Relaxed structures: HfVS4

In a sheet of HfVS4, every S atom was replaced by O, Se or Te. Each began in the structure of HfVS4, and the atoms and the in-plane lattice relaxed within its symmetry.

A sheet of HfVO4, spin-polarized, relaxed in PBEsol (VASP):
6
Lattice="5.2569 0 0 0 3.0877 0 0 0 15.4438" pbc="T T F"
O 1.841 0 6.781
O 4.297 1.544 6.752
Hf 0 0 7.722
V 2.628 1.544 7.722
O 3.416 0 8.663
O 0.96 1.544 8.692

A sheet of HfVTe4, spin-polarized, relaxed in PBEsol (VASP):
6
Lattice="6.4096 0 0 0 3.7253 0 0 0 16.4264" pbc="T T F"
Te 5.276 1.863 6.408
Te 2.23 0 6.487
Hf 0 0 8.213
V 3.205 1.863 8.213
Te 4.18 0 9.939
Te 1.133 1.863 10.019

A sheet of HfVSe4, held on the lattice of HfVS4, spin-polarized, relaxed in PBEsol (VASP):
6
Lattice="5.8908 0 0 0 3.3921 0 0 0 15.9675" pbc="T T F"
Se 4.827 1.696 6.32
Se 2.052 0 6.395
Hf 0 0 7.984
V 2.945 1.696 7.984
Se 3.839 0 9.573
Se 1.064 1.696 9.647
